Relaxed structures: MgZnO2

Biaxial strain was applied to MgZnO2 in the (100) plane. Positive strain is tensile. Indices refer to the conventional cell of the ordered crystal (Pmmn). On the cubic axes of the simpler crystal in which Mg and Zn aren't told apart, (100) is of the type {110}. The atoms and the rest of the lattice relaxed, so that the only stress is the imposed one.

MgZnO2 (Pmmn), -1.5% biaxial strain in the (100) plane, relaxed in r2SCAN (VASP):
{"group": "Pmmn", "origin": 2, "cell": {"a": 3.033, "b": 4.168, "c": 5.899}, "sites": [["Mg", "2a", 0.25, 0.25, 0.6258], ["O", "2b", 0.25, 0.75, 0.1301], ["O", "2b", 0.25, 0.75, 0.6179], ["Zn", "2a", 0.25, 0.25, 0.1277]]}

MgZnO2 (Pmmn), -1.5% biaxial strain in the (100) plane, relaxed in PBEsol (Quantum ESPRESSO):
{"group": "Pmmn", "origin": 2, "cell": {"a": 3.038, "b": 4.176, "c": 5.895}, "sites": [["Mg", "2a", 0.25, 0.25, 0.6267], ["O", "2b", 0.25, 0.75, 0.1285], ["O", "2b", 0.25, 0.75, 0.6188], ["Zn", "2a", 0.25, 0.25, 0.1271]]}

MgZnO2 (Pmmn), -1.5% biaxial strain in the (100) plane, relaxed in LDA (SIESTA):
{"group": "Pmmn", "origin": 2, "cell": {"a": 3.003, "b": 4.136, "c": 5.818}, "sites": [["Mg", "2a", 0.25, 0.25, 0.6277], ["O", "2b", 0.25, 0.75, 0.1269], ["O", "2b", 0.25, 0.75, 0.6198], ["Zn", "2a", 0.25, 0.25, 0.1267]]}

MgZnO2 (Pmmn), -0.75% biaxial strain in the (100) plane, relaxed in r2SCAN (VASP):
{"group": "Pmmn", "origin": 2, "cell": {"a": 3.018, "b": 4.2, "c": 5.944}, "sites": [["Mg", "2a", 0.25, 0.25, 0.626], ["O", "2b", 0.25, 0.75, 0.13], ["O", "2b", 0.25, 0.75, 0.6179], ["Zn", "2a", 0.25, 0.25, 0.1278]]}

MgZnO2 (Pmmn), -0.75% biaxial strain in the (100) plane, relaxed in PBEsol (Quantum ESPRESSO):
{"group": "Pmmn", "origin": 2, "cell": {"a": 3.022, "b": 4.207, "c": 5.939}, "sites": [["Mg", "2a", 0.25, 0.25, 0.6267], ["O", "2b", 0.25, 0.75, 0.1284], ["O", "2b", 0.25, 0.75, 0.6189], ["Zn", "2a", 0.25, 0.25, 0.1268]]}

MgZnO2 (Pmmn), -0.75% biaxial strain in the (100) plane, relaxed in LDA (SIESTA):
{"group": "Pmmn", "origin": 2, "cell": {"a": 2.988, "b": 4.168, "c": 5.862}, "sites": [["Mg", "2a", 0.25, 0.25, 0.6278], ["O", "2b", 0.25, 0.75, 0.1268], ["O", "2b", 0.25, 0.75, 0.62], ["Zn", "2a", 0.25, 0.25, 0.1264]]}

MgZnO2 (Pmmn), +0.75% biaxial strain in the (100) plane, relaxed in r2SCAN (VASP):
{"group": "Pmmn", "origin": 2, "cell": {"a": 2.989, "b": 4.263, "c": 6.033}, "sites": [["Mg", "2a", 0.25, 0.25, 0.6259], ["O", "2b", 0.25, 0.75, 0.13], ["O", "2b", 0.25, 0.75, 0.6182], ["Zn", "2a", 0.25, 0.25, 0.1271]]}

MgZnO2 (Pmmn), +0.75% biaxial strain in the (100) plane, relaxed in PBEsol (Quantum ESPRESSO):
{"group": "Pmmn", "origin": 2, "cell": {"a": 2.992, "b": 4.271, "c": 6.029}, "sites": [["Mg", "2a", 0.25, 0.25, 0.6268], ["O", "2b", 0.25, 0.75, 0.1283], ["O", "2b", 0.25, 0.75, 0.6192], ["Zn", "2a", 0.25, 0.25, 0.1264]]}

MgZnO2 (Pmmn), +0.75% biaxial strain in the (100) plane, relaxed in LDA (SIESTA):
{"group": "Pmmn", "origin": 2, "cell": {"a": 2.958, "b": 4.231, "c": 5.951}, "sites": [["Mg", "2a", 0.25, 0.25, 0.6278], ["O", "2b", 0.25, 0.75, 0.1266], ["O", "2b", 0.25, 0.75, 0.6203], ["Zn", "2a", 0.25, 0.25, 0.1259]]}

MgZnO2 (Pmmn), +1.5% biaxial strain in the (100) plane, relaxed in r2SCAN (VASP):
{"group": "Pmmn", "origin": 2, "cell": {"a": 2.976, "b": 4.295, "c": 6.078}, "sites": [["Mg", "2a", 0.25, 0.25, 0.6257], ["O", "2b", 0.25, 0.75, 0.13], ["O", "2b", 0.25, 0.75, 0.6184], ["Zn", "2a", 0.25, 0.25, 0.1265]]}

MgZnO2 (Pmmn), +1.5% biaxial strain in the (100) plane, relaxed in PBEsol (Quantum ESPRESSO):
{"group": "Pmmn", "origin": 2, "cell": {"a": 2.978, "b": 4.303, "c": 6.074}, "sites": [["Mg", "2a", 0.25, 0.25, 0.6268], ["O", "2b", 0.25, 0.75, 0.1282], ["O", "2b", 0.25, 0.75, 0.6193], ["Zn", "2a", 0.25, 0.25, 0.1262]]}

MgZnO2 (Pmmn), +1.5% biaxial strain in the (100) plane, relaxed in LDA (SIESTA):
{"group": "Pmmn", "origin": 2, "cell": {"a": 2.945, "b": 4.262, "c": 5.995}, "sites": [["Mg", "2a", 0.25, 0.25, 0.6279], ["O", "2b", 0.25, 0.75, 0.1265], ["O", "2b", 0.25, 0.75, 0.6205], ["Zn", "2a", 0.25, 0.25, 0.1257]]}

MgZnO2 (Pmmn), +1.5% biaxial strain in the (100) plane, other dimensions held, relaxed in r2SCAN (VASP):
{"group": "Pmmn", "origin": 2, "cell": {"a": 3.003, "b": 4.295, "c": 6.078}, "sites": [["Mg", "2a", 0.25, 0.25, 0.6258], ["O", "2b", 0.25, 0.75, 0.1299], ["O", "2b", 0.25, 0.75, 0.6186], ["Zn", "2a", 0.25, 0.25, 0.1266]]}

MgZnO2 (Pmmn), +1.5% biaxial strain in the (100) plane, other dimensions held, relaxed in PBEsol (Quantum ESPRESSO):
{"group": "Pmmn", "origin": 2, "cell": {"a": 3.007, "b": 4.303, "c": 6.074}, "sites": [["Mg", "2a", 0.25, 0.25, 0.6269], ["O", "2b", 0.25, 0.75, 0.1281], ["O", "2b", 0.25, 0.75, 0.6195], ["Zn", "2a", 0.25, 0.25, 0.1263]]}

MgZnO2 (Pmmn), +1.5% biaxial strain in the (100) plane, other dimensions held, relaxed in LDA (SIESTA):
{"group": "Pmmn", "origin": 2, "cell": {"a": 2.973, "b": 4.262, "c": 5.995}, "sites": [["Mg", "2a", 0.25, 0.25, 0.628], ["O", "2b", 0.25, 0.75, 0.1262], ["O", "2b", 0.25, 0.75, 0.6206], ["Zn", "2a", 0.25, 0.25, 0.1258]]}
